Sr2CaCu (P4mm)

This crystal was modelled from Sr2CaAu (P4mm) by replacing Au by Cu.

Method
Our DFT code relaxed the cell in r2SCAN, with our DFT code's soft PAW datasets, plane waves to 500 eV, Gaussian smearing of 0.1 eV. A copy was also relaxed with PBEsol (our DFT code).

Computing times, on virtual CPUs of a shared AMD EPYC server
Method | k-points | One run
r2SCAN (our DFT code) | 9×9×4 | 60 s on 1 CPU
PBEsol (our DFT code) | 9×9×4 | 31 s on 1 CPU
MS-B86bl (VASP) | 9×9×4 | not given
r2SCAN+rVV10 (our DFT code) | 9×9×4 | 34 s on 1 CPU
HSE06 (our DFT code) | 7×7×3 | 67 s on 2 CPUs
HISS (our DFT code) | 7×7×3 | 66 s on 2 CPUs
One run is the wall time to compute the 4-atom cell from scratch, at fixed geometry with those k-points, plus any analysis of its bands, orbitals and charges, which differs between methods.

The plasma energy is the unscreened one, from the bands' slopes on the Fermi surface, which was sampled on a fine grid of its own, and not on the k-mesh. It is not the plasmon's energy, which is shifted by transitions between bands. Among metals that have been measured, Drude fits to optical data mostly come within 10% of such values for simple and noble metals. They are up to about 40% lower for transition metals and their compounds, and lower still for strongly correlated ones. The mean over directions is a root mean square. The resistivity is only the part that phonons cause in a perfect, ordered crystal, by the Boltzmann equation with harmonic phonons and no thermal expansion. In tests, half of 74 compounds measured 1.1 to 2 times r2SCAN's value, or 1.2 to 2.1 times PBEsol's, in part from their defects. A quarter measured more, carbides often several times as much, and a few about a third less than was computed. The mean over directions is the inverse of the mean conductivity, and is near a polycrystal's value.

Structure
The crystal is tetragonal (P4mm). Its primitive cell in extended XYZ format, in Å:
4
Lattice="3.8265 0 0 0 3.8265 0 0 0 10.0735" pbc="T T T"
Ca 0 0 6.557
Sr 0 0 10.032
Sr 1.913 1.913 3.398
Cu 1.913 1.913 8.138

Properties
Property | Method and value
Formation energy (eV/atom) | r2SCAN gives 0.051, PBEsol gives 0.046
Volume per atom (Å³) | r2SCAN gives 36.87, PBEsol gives 34.81
Resistivity from phonons at 300 K (mean over directions), in μΩ cm | r2SCAN gives 21.6, PBEsol gives 25.1
Drude plasma energy (mean over directions), in eV | r2SCAN gives 3.46, PBEsol gives 3.37

It has no band gap in r2SCAN. It has none in HSE06 or HISS either.

Stability
At 0 K, r2SCAN finds no imaginary vibration in a supercell of 128 atoms. In r2SCAN it is unstable against its elements.